MgZn2SeTe2 (Immm)

MgZn2SeTe2 was derived from MgCd2SeTe2 (Immm; itself made from CdTe by substitution) by replacing Cd by Zn.

PBEsol: plane-wave DFT (our DFT code), gave the structure
HSE06: hybrid DFT (our DFT code), at the PBEsol geometry
SevenNet-0: machine-learned potential, relaxed for itself
r2SCAN: meta-GGA DFT (our DFT code), relaxed for itself

Computing times, on virtual CPUs of a shared AMD EPYC server
Method | k-points | One run
PBEsol (our DFT code) | 9×9×9 | 54 s on 1 CPU
r2SCAN (our DFT code) | 9×9×9 | 50 s on 1 CPU
MVS (VASP) | 9×9×9 | not given
HSEsol (our DFT code) | 5×5×5 | 59 s on 2 CPUs
HSE06 (our DFT code) | 9×9×9 | 58 s on 12 CPUs
SevenNet-0 | n/a | under 1 s on 1 CPU
One run is the wall time to compute the 6-atom cell from scratch, at fixed geometry with those k-points, plus any analysis of its bands, orbitals and charges, which differs between methods.

A machine-learned potential finds that this structure, once disturbed, distorts and gains at least 75 meV per atom. HSE06 tends to make a metal's bands too wide and its moments too large, so a GGA is often nearer to measurement. The density of states is a broadened average over interpolated bands, and can be 20% or more from the value at the Fermi level itself.

Orthorhombic, Immm (No. 71), with a = 3.947 Å, b = 5.521 Å, c = 12.198 Å
Mg 2a (0, 0, 0)
Se 2d (0, 1/2, 0)
Zn 4i (0, 0, 0.3523)
Te 4j (1/2, 0, 0.1756)

Formation energy (eV/atom): PBEsol gives −0.441, SevenNet-0 gives −0.486, r2SCAN gives −0.551
Volume per atom (Å³): PBEsol gives 22.15, SevenNet-0 gives 23.32, r2SCAN gives 22.83
Density of states at E_F (states/eV per atom): PBEsol gives 0.29, HSE06 gives 0.13, r2SCAN gives 0.23
Highest phonon at Γ (cm⁻¹): SevenNet-0 gives 205, r2SCAN gives 204

It has no band gap in PBEsol, and the states at the Fermi level are mainly Te p. It has none in HSE06 either.

At 0 K, r2SCAN finds it unstable, with imaginary vibration at the zone centre (down to 56i cm⁻¹).